InGa4As4P (Imm2)

InGa4As4P was derived from InGa4As4Sb (Imm2; itself made from GaAs by substitution) by replacing Sb by P.

How was it computed?
Structure relaxed by r2SCAN in our DFT code. Also run on that structure: the hybrid HSE06 (our DFT code).

Computing times, on virtual CPUs of a shared AMD EPYC server
Method | k-points | One run
r2SCAN (our DFT code) | 6×6×6 | 2.2 min on 1 CPU
TASK (VASP) | 6×6×6 | not given
HSE06 (our DFT code) | 3×3×3 | 96 s on 1 CPU
One run is the wall time to compute the 10-atom cell from scratch, at fixed geometry with those k-points, plus any analysis of its bands, orbitals and charges, which differs between methods.

The formation energy's elemental references include orthorhombic P. For the thermal conductivity, force constants were fitted to randomly displaced supercells, with k-meshes of their own, for the phonons' Boltzmann equation with three-phonon, four-phonon and isotope scattering. The crystal is perfect, ordered and at its 0 K volume, and conduction and scattering by electrons are left out. With r2SCAN or PBEsol, half of about 90 measured crystals came within a fifth and nine in ten within a factor of 2, not counting the softest and most anharmonic, for which no value is given. A random alloy can conduct several times less than an ordered one, and tens of times less if its masses differ widely. A learned potential lacks long-range dipole forces, and is typically 10 to 25% from DFT.

Where are the atoms?
data_InGa4As4P
_symmetry_space_group_name_H-M 'Imm2'
_symmetry_Int_Tables_number 44
_cell_length_a 4.033
_cell_length_b 4.033
_cell_length_c 28.643
_cell_angle_alpha 90
_cell_angle_beta 90
_cell_angle_gamma 90
loop_
_atom_site_label
_atom_site_fract_x
_atom_site_fract_y
_atom_site_fract_z
Ga1 0 0 0.9954
Ga2 0 0 0.2073
Ga3 0 0 0.7989
Ga4 0 0 0.397
As1 0 0.5 0.1586
As2 0 0.5 0.348
As3 0.5 0 0.4462
As4 0.5 0 0.0441
In1 0 0 0.6014
P1 0.5 0 0.2531

What does the calculation predict?
Property | r2SCAN | HSE06
Band gap (eV) | 0.85 | 1.27
Formation energy (eV/atom) | −0.434 | n/a
Volume per atom (Å³) | 23.29 | n/a
Mean lattice thermal conductivity at 300 K (W/(m K)) | 19.1 | n/a

In r2SCAN the gap is direct; the valence edge is mainly As p; the conduction edge is mainly Ga s and As s. Rev-vdW-DF2 in the program Quantum ESPRESSO disagrees on the band gap, giving 0.20 eV. PBEsol in our DFT code disagrees on the band gap, giving 0.35 eV.

What is known of its stability?
At 0 K, r2SCAN finds no imaginary vibration at the zone centre.